Relaxed structures: SnSSe

Sheets with different numbers of (0001) layers were taken from layered SnSSe, stacked as in the bulk. Each sheet stands free in vacuum, and its atoms and in-plane lattice relaxed.

A sheet of SnSSe (P3m1), 3 layers, relaxed in PBE+D3(BJ) (GPAW):
9
Lattice="3.7446 0 0 -1.8723 3.2429 0 0 0 27.8887" pbc="T T F"
S 1.872 1.081 6.483
Sn 0 0 7.944
Se 0 2.162 9.559
S 1.872 1.081 12.409
Sn 0 0 13.869
Se 0 2.162 15.483
S 1.872 1.081 18.331
Sn 0 0 19.792
Se 0 2.162 21.408
